Orthorhombic RbMn3NbO9 from first principles

The starting structure is that of RbTi3NbO9 (Pmn21), with Ti replaced by Mn.

VASP relaxed the atoms and the lattice in PBE+U, with PBE PAW potentials (O, Mn_pv, Rb_sv, Nb_pv), a 520 eV cutoff, Gaussian smearing of 0.05 eV, U = 3.9 eV on Mn d and 6×4×2 k-points along the computed cell's own vectors. r2SCAN was run once at that geometry, with no U, from the same starting spins. The spins are collinear and spin–orbit coupling is left out, so no moment has an orbital part. An atom's moment is the part within a sphere round it, so the atoms' moments needn't add up to the cell's. In a test, such moments on V to Ni lay typically 0.2 to 0.4 μB from measured ordered moments. In a test, a search of spin orders like the one below ended with antiparallel spins for three in four known antiferromagnets, and with parallel ones for seven in eight ferromagnets.

Computing times, on virtual CPUs of a shared Intel Xeon server
Method | k-points | Work | Runs | Total CPU time
PBE+U (VASP) | 6×4×2 | 1 cell of 28 atoms, relaxed | 6 | 7.8 h
r2SCAN (VASP) | 6×4×2 | 1 cell of 28 atoms, fixed geometry | 1 | 2.5 h
A total includes any relaxation, mostly from another method's geometry, and further runs for band edges, spin states, other properties or references, whose cells and meshes can differ.

In a metal, r2SCAN tends to overstate moments. The PBE+U formation energy is against the pure elements, each relaxed by the same method but with no U on Mn. It includes the fitted corrections of Wang et al. (2021) that the Materials Project uses: −0.687 eV for each O and −1.668 eV for each Mn. In a test on known compounds, such values lay typically 0.05 eV per atom from measured enthalpies, and over 0.18 in one case of ten. It doesn't show whether the crystal is stable against other compounds.

The crystal is orthorhombic (Pmn21). Its 28-atom cell in JSON:
{"lattice_angstrom": [[3.878, 0.0, 0.0], [0.0, 6.2722, 0.0], [0.0, 0.0, 14.8519]], "species": ["O", "O", "O", "O", "O", "O", "O", "O", "O", "O", "O", "O", "O", "O", "O", "O", "O", "O", "Mn", "Mn", "Mn", "Mn", "Mn", "Mn", "Rb", "Rb", "Nb", "Nb"], "fractional": [[0.0, 0.6519, 0.9925], [0.0, 0.6311, 0.5143], [0.5, 0.3689, 0.0143], [0.5, 0.3481, 0.4925], [0.0, 0.0684, 0.4109], [0.0, 0.0853, 0.0985], [0.5, 0.9147, 0.5985], [0.5, 0.9316, 0.9109], [0.0, 0.8368, 0.2452], [0.5, 0.1632, 0.7452], [0.0, 0.4627, 0.3562], [0.0, 0.4849, 0.146], [0.5, 0.5151, 0.646], [0.5, 0.5373, 0.8562], [0.0, 0.2379, 0.9088], [0.0, 0.2152, 0.5906], [0.5, 0.7848, 0.0906], [0.5, 0.7621, 0.4088], [0.0, 0.3267, 0.4676], [0.0, 0.3349, 0.0396], [0.5, 0.6651, 0.5396], [0.5, 0.6733, 0.9676], [0.0, 0.7764, 0.1165], [0.5, 0.2236, 0.6165], [0.5, 0.2349, 0.245], [0.0, 0.7651, 0.745], [0.0, 0.7777, 0.3682], [0.5, 0.2223, 0.8682]]}

Spin moments in μB, in the same order of atoms:
PBE+U: −0.18 −0.14 −0.14 −0.18 −0.03 −0.16 −0.16 −0.03 −0.03 −0.03 −0.04 −0.17 −0.17 −0.04 0.00 −0.18 −0.18 0.00 3.22 3.17 3.17 3.22 3.39 3.39 0.00 0.00 0.06 0.06
r2SCAN: −0.09 −0.06 −0.06 −0.09 0.04 0.11 0.11 0.04 0.00 0.00 0.03 −0.02 −0.02 0.03 0.02 −0.01 −0.01 0.02 2.87 2.78 2.78 2.87 3.02 3.02 0.00 0.00 0.06 0.06

Net spin moment of the 28-atom cell: PBE+U gives 18.00 μB, r2SCAN gives 18.00 μB
Formation energy: PBE+U gives −2.102 eV/atom
Volume: PBE+U gives 12.90 Å³ per atom

In PBE+U the state given has parallel spins, and no gap or one of under 0.1 eV. Its spins started with sizes of 5 μB on Mn and 0.6 μB on Nb. The crystal was first relaxed from a start with parallel spins, and two other patterns of signs were then tried at that geometry. The first state is the one given. The nearest other had antiparallel spins that don't cancel, with a net moment of 5.39 μB for this cell, and lay 20 meV per atom of Mn above it. An order that wasn't tried may lie lower. The relaxation kept the symmetry of the atoms and their starting spins. Any distortions of under 0.02 Å were then averaged out.